Relaxed structures: MoReS2Te2

The amount of P in MoReS2Te2 was varied, by putting it in place of one S atom (next to 1 Mo and 2 Re) in cells of 24 and 12 atoms. In each cell the atoms and the lattice relaxed.

MoReS2Te2 (Imm2), relaxed in PBE (CP2K):
{"group": "Imm2", "cell": {"a": 7.083, "b": 7.385, "c": 10.349}, "sites": [["Mo", "4d", 0, 0.1899, 0.0948], ["Re", "4c", 0.1944, 0, 0.9035], ["S", "4c", 0.2368, 0.5, 0.6256], ["S", "4d", 0, 0.2527, 0.8716], ["Te", "4c", 0.2488, 0.5, 0.1327], ["Te", "4d", 0, 0.2573, 0.3719]]}

P substituting for S (next to 1 Mo and 2 Re) in MoReS2Te2 (Imm2), 12.5% P, relaxed in r2SCAN (VASP):
24
Lattice="-7.0257 0 0 0 -0.0341 -7.3281 0 -10.3408 -0.0478" pbc="T T T"
S -5.169 -1.336 -7.331
S -1.857 -1.336 -7.331
Mo 0 -1.007 -5.938
Te -3.513 -9.039 -5.619
P -3.513 -3.847 -5.56
S 0 -9.05 -5.509
Te 0 -3.837 -5.448
Mo -3.513 -6.166 -5.092
S -5.374 -6.476 -3.697
S -1.651 -6.476 -3.697
Re -4.894 -4.18 -3.668
Re -2.131 -4.18 -3.668
Te -5.28 -1.428 -3.677
Te -1.745 -1.428 -3.677
Mo -3.513 -6.161 -2.291
S 0 -9.028 -1.923
Te 0 -3.823 -1.876
Te -3.513 -9.011 -1.82
S -3.513 -3.86 -1.807
Mo 0 -0.984 -1.391
Re -5.652 -9.341 -0.05
Re -1.374 -9.341 -0.05
Te -5.261 -6.566 -0.032
Te -1.765 -6.566 -0.032

P substituting for S (next to 1 Mo and 2 Re) in MoReS2Te2 (Imm2), 12.5% P, relaxed in PBEsol (VASP):
24
Lattice="-6.959 0 0 0 -0.0267 -7.2076 0 -10.1914 -0.0372" pbc="T T T"
S -5.1 -1.332 -7.205
S -1.859 -1.332 -7.205
Mo 0 -0.993 -5.823
Te -3.479 -8.907 -5.493
P -3.479 -3.762 -5.508
S 0 -8.891 -5.378
Te 0 -3.785 -5.375
Mo -3.479 -6.087 -5.02
S -5.343 -6.401 -3.634
S -1.616 -6.401 -3.634
Re -4.852 -4.115 -3.607
Re -2.107 -4.115 -3.607
Te -5.224 -1.385 -3.612
Te -1.735 -1.385 -3.612
Mo -3.479 -6.081 -2.24
S 0 -8.88 -1.909
Te -3.479 -8.886 -1.794
Te 0 -3.779 -1.824
S -3.479 -3.787 -1.746
Mo 0 -0.981 -1.378
Re -5.594 -9.204 -0.038
Re -1.365 -9.204 -0.038
Te -5.215 -6.448 -0.026
Te -1.744 -6.448 -0.026

P substituting for S (next to 1 Mo and 2 Re) in MoReS2Te2 (Imm2), 12.5% P, relaxed in PBE (CP2K):
24
Lattice="-7.1008 0 0 0 -0.0353 -7.362 0 -10.356 -0.0496" pbc="T T T"
S -5.234 -1.339 -7.36
S -1.867 -1.339 -7.36
Mo 0 -1.011 -5.962
Te -3.55 -9.073 -5.635
P -3.55 -3.848 -5.582
S 0 -9.055 -5.55
Te 0 -3.861 -5.477
Mo -3.55 -6.19 -5.119
S -5.425 -6.486 -3.721
S -1.676 -6.486 -3.721
Re -4.937 -4.195 -3.685
Re -2.164 -4.195 -3.685
Te -5.34 -1.406 -3.689
Te -1.761 -1.406 -3.689
Mo -3.55 -6.175 -2.311
S 0 -9.034 -1.917
Te 0 -3.847 -1.883
Te -3.55 -9.039 -1.832
S -3.55 -3.863 -1.831
Mo 0 -0.989 -1.394
Re -5.723 -9.363 -0.051
Re -1.378 -9.363 -0.051
Te -5.31 -6.55 -0.037
Te -1.79 -6.55 -0.037

P substituting for S (next to 1 Mo and 2 Re) in MoReS2Te2 (Imm2), 25% P, relaxed in r2SCAN (VASP):
12
Lattice="7.0506 0 0 3.5253 5.2046 3.7211 -3.5253 -5.1156 3.5965" pbc="T T T"
Mo 0 -0.964 1.389
Te 3.525 1.347 1.793
S 7.051 1.338 1.877
Re -2.14 -4.113 3.619
Re 2.14 -4.113 3.619
Te 1.738 -1.353 3.633
Te 5.312 -1.353 3.633
S 5.389 3.911 3.703
S 8.712 3.911 3.703
P 7.051 1.414 5.453
Te 3.525 1.412 5.566
Mo 0 -0.906 5.915

P substituting for S (next to 1 Mo and 2 Re) in MoReS2Te2 (Imm2), 25% P, relaxed in PBEsol (VASP):
12
Lattice="6.9812 0 0 3.4906 5.1195 3.6496 -3.4906 -5.0448 3.5455" pbc="T T T"
Mo 0 -0.961 1.376
Te 3.491 1.312 1.787
S 6.981 1.334 1.874
Re -2.114 -4.054 3.565
Re 2.114 -4.054 3.565
Te 1.728 -1.317 3.577
Te 5.253 -1.317 3.577
S 5.356 3.822 3.635
S 8.606 3.822 3.635
P 6.981 1.406 5.32
Te 3.491 1.373 5.456
Mo 0 -0.919 5.802

P substituting for S (next to 1 Mo and 2 Re) in MoReS2Te2 (Imm2), 25% P, relaxed in PBE (CP2K):
12
Lattice="7.1317 0 0 3.5658 5.2071 3.7292 -3.5658 -5.1278 3.6179" pbc="T T T"
Mo 0 -0.971 1.389
Te 3.566 1.325 1.812
S 7.132 1.344 1.869
Re -2.174 -4.13 3.641
Re 2.174 -4.13 3.641
Te 1.755 -1.333 3.65
Te 5.376 -1.333 3.65
S 5.443 3.913 3.711
S 8.82 3.913 3.711
P 7.132 1.414 5.481
Te 3.566 1.394 5.588
Mo 0 -0.93 5.94
